Tetragonal LiInTe2 from first principles

This crystal was modelled from CuInTe2 (P3m1; itself made from CdTe by substitution) by relaxing it anew from a structure of space group P-4m2, then replacing Cu by Li.

How was it computed?
Quantum ESPRESSO relaxed the cell in PBE, with GBRV 1.5 ultrasoft PBE pseudopotentials, cutoffs of 50 Ry for the orbitals and 400 Ry for the density, and Gaussian smearing of 0.02 eV. That geometry also served for the hybrid HSEsol (VASP). A copy was also relaxed with the machine-learned potential PET-OMat-S and MS2 (GPAW).

Computing times, on virtual CPUs of a shared server
Method | k-points | One run
PBE (Quantum ESPRESSO) | 7×7×5 | 86 s on 1 CPU
MS2 (GPAW) | 7×7×5 | not given
HSEsol (VASP) | 4×4×3 | not given
PET-OMat-S | n/a | under 1 s on 1 CPU
One run is the wall time to compute the 4-atom cell from scratch, at fixed geometry with those k-points, plus any analysis of its bands, orbitals and charges, which differs between methods.

Spin-orbit coupling is left out of the properties listed below, though the crystal holds Te.

Where are the atoms?
The crystal is tetragonal, P-4m2 (No. 115), with a = 4.539 Å, c = 6.552 Å. Its sites are Li 1a (0, 0, 0); In 1c (1/2, 1/2, 1/2); Te 2g (0, 1/2, 0.238). Li has 4 Te at 2.75 Å; In has 4 Te at 2.85 Å.

What does the calculation predict?
Property | Method and value
Band gap (eV) | PBE gives 0.80, HSEsol gives 1.44, MS2 gives 1.27
Formation energy (eV/atom) | PBE gives −0.626, PET-OMat-S gives −0.643, MS2 gives −0.647
Volume per atom (Å³) | PBE gives 33.74, PET-OMat-S gives 33.89, MS2 gives 32.57
Bulk modulus (GPa) | PBE gives 25, PET-OMat-S gives 26
Harmonic-mean electron mass (m_e) | PBE gives 0.128, MS2 gives 0.157
Harmonic-mean hole mass (m_e) | PBE gives 0.32, MS2 gives 0.36

In PBE the gap is direct; the valence edge is mainly Te p; the conduction edge is mainly In s and Te p.

What has been measured?
A sample of this composition has been made, with a cell that fits I-42d (quoted by Reshak et al., 2016).

What is known of its stability?
At 0 K, PBE finds no imaginary vibration at the zone centre.